Relaxed structures: InGaPAs

In InGaPAs, every Ga atom was replaced by B or Al. Each began in the structure of InGaPAs, and the atoms and the lattice relaxed within its symmetry.

InGaPAs (P-4m2), relaxed in PBE:
{"group": "P-4m2", "cell": {"a": 4.127, "c": 11.749}, "sites": [["As", "2f", 0.5, 0.5, 0.2692], ["Ga", "2g", 0, 0.5, 0.6118], ["In", "2g", 0, 0.5, 0.1297], ["P", "1a", 0, 0, 0], ["P", "1d", 0, 0, 0.5]]}

InAlPAs (P-4m2), relaxed in PBE:
{"group": "P-4m2", "cell": {"a": 4.123, "c": 11.704}, "sites": [["Al", "2g", 0, 0.5, 0.6113], ["As", "2f", 0.5, 0.5, 0.2707], ["In", "2g", 0, 0.5, 0.1303], ["P", "1a", 0, 0, 0], ["P", "1d", 0, 0, 0.5]]}

InAlPAs (P-4m2), held on the lattice of InGaPAs, relaxed in PBE:
{"group": "P-4m2", "cell": {"a": 4.127, "c": 11.749}, "sites": [["Al", "2g", 0, 0.5, 0.6114], ["As", "2f", 0.5, 0.5, 0.2706], ["In", "2g", 0, 0.5, 0.1303], ["P", "1a", 0, 0, 0], ["P", "1d", 0, 0, 0.5]]}
